Monoclinic AuAg6Zn2 from first principles

The starting structure is a calculated one from the Alexandria database (agm005728440).

Method
Structure relaxed by r2SCAN in our DFT code. Relaxed separately: PBEsol (our DFT code) and the machine-learned potential PET-OMat-S.

Computing times, on virtual CPUs of a shared AMD EPYC server
Method | k-points | One run
r2SCAN (our DFT code) | 11×11×11 | 4 min on 2 CPUs
r2SCAN (VASP) | 11×11×11 | not given
PBEsol (our DFT code) | 11×11×11 | 2 min on 2 CPUs
r2SCAN+SOC (our DFT code) | 11×11×11 | 3.7 min on 12 CPUs
HSE06 (our DFT code) | 10×10×10 | 2.6 min on 16 CPUs
HISS (our DFT code) | 10×10×10 | 1.8 min on 16 CPUs
PET-OMat-S | n/a | under 1 s on 1 CPU
One run is the wall time to compute the 9-atom cell from scratch, at fixed geometry with those k-points, plus any analysis of its bands, orbitals and charges, which differs between methods.

The density of states is a broadened average over interpolated bands, and can be 20% or more from the value at the Fermi level itself.

Structure
Monoclinic, C2/m (No. 12), with a = 10.400 Å, b = 2.999 Å, c = 10.098 Å, β = 108.6°
Zn 4i (0.6485, 0, 0.2070)
Ag 4i (0.0190, 0, 0.3514), 4i (0.3125, 0, 0.4139), 4i (0.3280, 0, 0.1248)
Au 2a (0, 0, 0)

Stability
At 0 K, PBEsol finds no imaginary vibration at the zone centre, though PET-OMat-S finds a vibration that is very soft or unstable.

Properties
Property | Method and value
Formation energy (eV/atom) | r2SCAN gives −0.056, PBEsol gives −0.067, PET-OMat-S gives −0.073
Volume per atom (Å³) | r2SCAN gives 16.59, PBEsol gives 16.06, PET-OMat-S gives 17.16
Bulk modulus (GPa) | PBEsol gives 120, PET-OMat-S gives 90
Density of states at E_F (states/eV per atom) | r2SCAN gives 0.23, PBEsol gives 0.24
Shear modulus (GPa) | PBEsol gives 23, PET-OMat-S gives 19
Debye temperature from elasticity (K) | PBEsol gives 193, PET-OMat-S gives 175
Highest phonon at Γ (cm⁻¹) | PBEsol gives 191, PET-OMat-S gives 175

It has no band gap in r2SCAN. It has none in HSE06 or HISS either. With 14×14×14 k-points in place of 11×11×11, r2SCAN gives a density of states at E_F of 0.27 states/eV per atom.